ZrSnS3Se (Cm)

The starting structure is that of SnS2 (P-3m1), with 1/2 of the Sn replaced by Zr and 1/4 of the S replaced by Se in one ordered arrangement.

How was it computed?
Structure relaxed by HSE06+D3 in the program VASP. Also run on that structure: r2SCAN+rVV10 (VASP) and r2SCAN-L (VASP). Relaxed separately: r2SCAN+D3(BJ) (our DFT code).

Computing times, on virtual CPUs of a shared AMD EPYC server
Method | k-points | One run
HSE06+D3 (VASP) | 4×3×4 | not given
r2SCAN+D3(BJ) (our DFT code) | 9×6×9 | 2.5 min on 1 CPU
r2SCAN+rVV10 (VASP) | 9×6×9 | not given
r2SCAN-L (VASP) | 9×6×9 | not given
One run is the wall time to compute the 6-atom cell from scratch, at fixed geometry with those k-points, plus any analysis of its bands, orbitals and charges, which differs between methods. Semilocal runs correct the energies, forces and stresses of HSE06+D3 (VASP) for a coarse k-mesh, and a single run's time leaves them out.

The formation energy's elemental references include the S8 molecule. HSE06+D3 (VASP): In tests on layered crystals, this functional mostly had a layer's own lattice within 1%, but put the layers 2 to 3% too far apart. r2SCAN-L is an orbital-free form of r2SCAN, which takes the density's Laplacian in place of the kinetic energy density. r2SCAN-L typically makes a semiconductor's gap 0.8 eV too narrow. The HSE06+D3 k-mesh is coarse, which can put its gap about 0.05 eV off.

Where are the atoms?
The crystal is monoclinic (Cm). Its primitive cell in JSON:
{"lattice_angstrom": [[0.0, -3.6817, 0.0], [-3.0429, 0.0, 5.7154], [-4.0003, 1.8409, -5.5675]], "species": ["S", "S", "S", "Se", "Zr", "Sn"], "fractional": [[0.383, 0.0425, 0.7659], [0.8806, 0.5572, 0.7612], [0.1124, 0.4519, 0.2248], [0.6293, 0.9536, 0.2587], [0.4889, 0.4843, 0.9779], [0.0057, 0.0105, 0.0115]]}

What is known of its stability?
At 0 K, rVV10 in our DFT code finds no imaginary vibration at the zone centre.

What does the calculation predict?
Property | HSE06+D3 | r2SCAN+D3(BJ) | r2SCAN+rVV10 | r2SCAN-L
Band gap (eV) | 0.91 | 0.27 | 0.42 | 0.37
Formation energy (eV/atom) | n/a | −1.123 | n/a | n/a
Volume per atom (Å³) | 24.42 | 23.96 | n/a | n/a

In HSE06+D3 the valence edge is mainly S p and Se p. All-electron LDA in the program FLEUR disagrees on the band gap, giving 0.00 eV. Local-orbital rev-vdW-DF2 in the program CP2K disagrees on the band gap, giving 0.00 eV.